Monoclinic Mg3Sn2PbS3Se3 from first principles

Mg3Sn2PbS3Se3 was built from MgPbSSe (R3m; itself made from PbS by substitution) by replacing 66.7% of the Pb by Sn in an ordered pattern.

Structure relaxed by PBE in the program VASP. Also run on that structure: the hybrid PBE0@PBE (GPAW) and r2SCAN (VASP). Relaxed separately: the machine-learned potential PET-OMat-S.

Computing times, on virtual CPUs of a shared server
Method | k-points | One run
PBE (VASP) | 5×5×4 | not given
r2SCAN (VASP) | 5×5×4 | not given
PBE0@PBE (GPAW) | 3×3×2 | 3.4 min on 6 CPUs
PET-OMat-S | n/a | under 1 s on 1 CPU
One run is the wall time to compute the 12-atom cell from scratch, at fixed geometry with those k-points, plus any analysis of its bands, orbitals and charges, which differs between methods.

The PBE0@PBE k-mesh misses a band edge, which was reached by a step of 0.35 eV along the PBE bands. Spin-orbit coupling is left out of the properties listed below, though the crystal holds Pb. The formation energy's elemental references include the S8 molecule.

Monoclinic, Cm (No. 8), with a = 6.952 Å, b = 12.043 Å, c = 7.098 Å, β = 109.0°
Mg 4b (0.494, 1/3, 0.481), 2a (0.494, 0, 0.481)
S 4b (0.264, 0.1672, 0.289), 2a (0.764, 0, 0.294)
Se 4b (0.239, 0.3303, 0.724), 2a (0.247, 0, 0.724)
Sn 4b (0.500, 0.1669, 0.001)
Pb 2a (0.003, 0, 0.009)

Mg has 3 S at 2.63 to 2.66 and 3 Se at 2.80 to 2.85 Å; Sn has 3 S at 3.01 to 3.04 and 3 Se at 2.95 to 2.96 Å; Pb has 3 S at 2.99 to 3.01 and 3 Se at 3.03 Å.

At 0 K, PET-OMat-S finds no imaginary vibration in a supercell of 48 atoms.

Property | Method and value
Band gap (eV) | PBE gives 0.58, PBE0@PBE gives 1.64, r2SCAN gives 0.81
Formation energy (eV/atom) | PBE gives −0.839, PET-OMat-S gives −0.847
Volume per atom (Å³) | PBE gives 23.41, PET-OMat-S gives 23.37
Bulk modulus (GPa) | PET-OMat-S gives 52
Harmonic-mean hole mass (m_e) | PBE gives 0.28, r2SCAN gives 0.31

In PBE the gap is indirect; the valence edge is mainly S p, Se p and Sn s.